Crystal record: Fe4Hf4Ge7 (I4/mmm)

The starting structure is Materials Project mp-1194083.

Method
VASP relaxed the atoms and the lattice in PBE, with PBE PAW potentials (Fe_pv, Ge_d, Hf_pv), a 520 eV cutoff, Gaussian smearing of 0.1 eV and 5×5×5 k-points along the computed cell's own vectors. The spins are collinear and spin–orbit coupling is left out, so no moment has an orbital part. An atom's moment is the part within a sphere round it, so the atoms' moments needn't add up to the cell's. In a test, such moments on V to Ni lay typically 0.2 to 0.4 μB from measured ordered moments. In a test, a search of spin orders like the one below ended with antiparallel spins for three in four known antiferromagnets, and with parallel ones for seven in eight ferromagnets.

Computing times, on virtual CPUs of a shared Intel Xeon server
Method | k-points | Work | Runs | Total CPU time
PBE (VASP) | 5×5×5 | 1 cell of 30 atoms, relaxed | 6 | 20 h
A total includes any relaxation, mostly from another method's geometry, and further runs for band edges, spin states, other properties or references, whose cells and meshes can differ.

The PBE formation energy is against the pure elements, each relaxed by the same method, and has no fitted corrections. In a test on known compounds, such values lay typically 0.05 eV per atom from measured enthalpies, and over 0.18 in one case of ten. It doesn't show whether the crystal is stable against other compounds.

Structure
The crystal is tetragonal (I4/mmm). Its 30-atom cell in JSON:
{"lattice_angstrom": [[0.0, 0.0, -5.1389], [6.6814, -6.6814, -2.5695], [-6.6814, -6.6814, 2.5695]], "species": ["Fe", "Fe", "Fe", "Fe", "Fe", "Fe", "Fe", "Fe", "Ge", "Ge", "Ge", "Ge", "Ge", "Ge", "Ge", "Ge", "Ge", "Ge", "Ge", "Ge", "Ge", "Ge", "Hf", "Hf", "Hf", "Hf", "Hf", "Hf", "Hf", "Hf"], "fractional": [[0.6008, 0.5, 0.2016], [0.8992, 0.5, 0.7984], [0.8992, 0.2016, 0.5], [0.6008, 0.7984, 0.5], [0.3992, 0.2016, 0.5], [0.1008, 0.7984, 0.5], [0.1008, 0.5, 0.2016], [0.3992, 0.5, 0.7984], [0.7054, 0.0, 0.4109], [0.2946, 0.0, 0.5891], [0.2946, 0.4109, 0.0], [0.7054, 0.5891, 0.0], [0.0, 0.7108, 0.7108], [0.0, 0.2892, 0.2892], [0.2892, 0.7108, 0.2892], [0.7108, 0.2892, 0.7108], [0.5, 0.5939, 0.5939], [0.5, 0.4061, 0.4061], [0.9061, 0.5939, 0.4061], [0.0939, 0.4061, 0.5939], [0.2488, 0.0, 0.0], [0.7512, 0.0, 0.0], [0.8613, 0.0, 0.7226], [0.1387, 0.0, 0.2774], [0.1387, 0.7226, 0.0], [0.8613, 0.2774, 0.0], [0.5, 0.8057, 0.8057], [0.5, 0.1943, 0.1943], [0.6943, 0.8057, 0.1943], [0.3057, 0.1943, 0.8057]]}

Spin moments in μB, in the same order of atoms:
PBE: 1.25 1.25 1.33 −1.34 1.33 −1.34 1.25 1.25 0.00 0.00 −0.03 −0.03 0.00 −0.05 0.00 −0.05 −0.01 −0.04 −0.01 −0.04 0.00 0.00 −0.01 −0.01 −0.03 −0.08 −0.01 −0.02 −0.01 −0.02

Results
Net spin moment of the 30-atom cell: PBE gives 4.35 μB
Formation energy: PBE gives −0.488 eV/atom
Volume: PBE gives 15.29 Å³ per atom

In PBE the state given has antiparallel spins that don't cancel, and no gap or one of under 0.1 eV. Its spins started with sizes of 3 μB on Fe. The crystal was first relaxed from a start with parallel spins, and two other patterns of signs were then tried at that geometry. The lower lay 5 meV per atom of Fe below the first state, so it was relaxed in its turn and is the one given. The first had parallel spins, with a net moment of 8.85 μB for this cell. So small a difference leaves the true order open. The relaxation kept the symmetry of the atoms and their starting spins. Any distortions of under 0.02 Å were then averaged out.